Relaxed structures: Ru5Pt3

A uniaxial stress strained Ru5Pt3 along [100]. Positive strain is tensile. Indices refer to the conventional cell of the ordered crystal (Pmm2). On the hexagonal axes of the simpler crystal in which Ru and Pt aren't told apart, [100] is of the type <11-20>. The atoms and the rest of the lattice relaxed, so that the only stress is the imposed one.

Ru5Pt3 (Pmm2), -2% uniaxial strain along [100], relaxed in PBE:
{"group": "Pmm2", "cell": {"a": 2.7, "b": 4.413, "c": 9.635}, "sites": [["Pt", "1a", 0, 0, 0.4251], ["Pt", "1a", 0, 0, 0.9168], ["Pt", "1d", 0.5, 0.5, 0.3267], ["Ru", "1b", 0, 0.5, 0.0777], ["Ru", "1b", 0, 0.5, 0.5909], ["Ru", "1c", 0.5, 0, 0.1633], ["Ru", "1c", 0.5, 0, 0.6701], ["Ru", "1d", 0.5, 0.5, 0.8294]]}

Ru5Pt3 (Pmm2), -1% uniaxial strain along [100], relaxed in PBE:
{"group": "Pmm2", "cell": {"a": 2.727, "b": 4.399, "c": 9.61}, "sites": [["Pt", "1a", 0, 0, 0.4247], ["Pt", "1a", 0, 0, 0.9165], ["Pt", "1d", 0.5, 0.5, 0.3271], ["Ru", "1b", 0, 0.5, 0.078], ["Ru", "1b", 0, 0.5, 0.5911], ["Ru", "1c", 0.5, 0, 0.1628], ["Ru", "1c", 0.5, 0, 0.6699], ["Ru", "1d", 0.5, 0.5, 0.8298]]}

Ru5Pt3 (Pmm2), +1% uniaxial strain along [100], relaxed in PBE:
{"group": "Pmm2", "cell": {"a": 2.782, "b": 4.371, "c": 9.562}, "sites": [["Pt", "1a", 0, 0, 0.424], ["Pt", "1a", 0, 0, 0.9159], ["Pt", "1d", 0.5, 0.5, 0.328], ["Ru", "1b", 0, 0.5, 0.0786], ["Ru", "1b", 0, 0.5, 0.5915], ["Ru", "1c", 0.5, 0, 0.1619], ["Ru", "1c", 0.5, 0, 0.6696], ["Ru", "1d", 0.5, 0.5, 0.8305]]}

Ru5Pt3 (Pmm2), +2% uniaxial strain along [100], relaxed in PBE:
{"group": "Pmm2", "cell": {"a": 2.81, "b": 4.357, "c": 9.537}, "sites": [["Pt", "1a", 0, 0, 0.4235], ["Pt", "1a", 0, 0, 0.9156], ["Pt", "1d", 0.5, 0.5, 0.3285], ["Ru", "1b", 0, 0.5, 0.079], ["Ru", "1b", 0, 0.5, 0.5917], ["Ru", "1c", 0.5, 0, 0.1614], ["Ru", "1c", 0.5, 0, 0.6695], ["Ru", "1d", 0.5, 0.5, 0.8308]]}

Ru5Pt3 (Pmm2), +2% uniaxial strain along [100], other dimensions held, relaxed in PBE:
{"group": "Pmm2", "cell": {"a": 2.81, "b": 4.385, "c": 9.586}, "sites": [["Pt", "1a", 0, 0, 0.424], ["Pt", "1a", 0, 0, 0.9157], ["Pt", "1d", 0.5, 0.5, 0.3281], ["Ru", "1b", 0, 0.5, 0.0787], ["Ru", "1b", 0, 0.5, 0.5919], ["Ru", "1c", 0.5, 0, 0.1614], ["Ru", "1c", 0.5, 0, 0.6697], ["Ru", "1d", 0.5, 0.5, 0.8306]]}
